Computed properties of Cd2Hg2Se3S (C2)

Cd2Hg2Se3S was built from CdHgSe2 (I-42d) by replacing 25% of the Se by S in an ordered pattern.

The geometry is from r2SCAN (our DFT code, 500 eV cutoff) under symmetry constraints. Values from the hybrid HSE06 (our DFT code) and PBEsol (our DFT code) follow a separate relaxation.

Computing times, on virtual CPUs of a shared AMD EPYC server
Method | k-points | One run
r2SCAN (our DFT code) | 6×6×6 | 3.3 min on 1 CPU
PBEsol (our DFT code) | 6×6×6 | 98 s on 1 CPU
TPSS (VASP) | 6×6×6 | not given
HSE06 (our DFT code) | 3×3×3 | 1.7 min on 1 CPU
One run is the wall time to compute the 8-atom cell from scratch, at fixed geometry with those k-points, plus any analysis of its bands, orbitals and charges, which differs between methods. Semilocal runs correct the energies, forces and stresses of HSE06 (our DFT code) for a coarse k-mesh, and a single run's time leaves them out.

Spin-orbit coupling is left out of the properties listed below, though the crystal holds Hg. The formation energy's elemental references include the S8 molecule. The HSE06 k-mesh is coarse, which can put its gap about 0.05 eV off.

Band gap (eV): r2SCAN gives 0.27, HSE06 gives 0.76, PBEsol gives 0.00
Formation energy (eV/atom): r2SCAN gives −0.507, HSE06 gives −0.531, PBEsol gives −0.391
Volume per atom (Å³): r2SCAN gives 28.28, HSE06 gives 28.31, PBEsol gives 27.57
Bulk modulus (GPa): PBEsol gives 54
Harmonic-mean electron mass (m_e): HSE06 gives 0.066
Harmonic-mean hole mass (m_e): HSE06 gives 0.17

The r2SCAN gap is so narrow that the bands may be crossed or inverted.

At 0 K, r2SCAN finds no imaginary vibration at the zone centre.

data_Cd2Hg2Se3S
_symmetry_space_group_name_H-M 'C2'
_symmetry_Int_Tables_number 5
_cell_length_a 13.635
_cell_length_b 6.088
_cell_length_c 6.091
_cell_angle_alpha 90
_cell_angle_beta 116.52
_cell_angle_gamma 90
loop_
_atom_site_label
_atom_site_fract_x
_atom_site_fract_y
_atom_site_fract_z
S1 0 0.3778 0
Se1 0.25 0.8749 0.246
Se2 0 0.8725 0.5
Cd1 0.3786 0.1175 0.1211
Hg1 0.1227 0.1323 0.3657

Cd has 1 S at 2.55 and 3 Se at 2.65 to 2.66 Å; Hg has 1 S at 2.58 and 3 Se at 2.67 to 2.68 Å.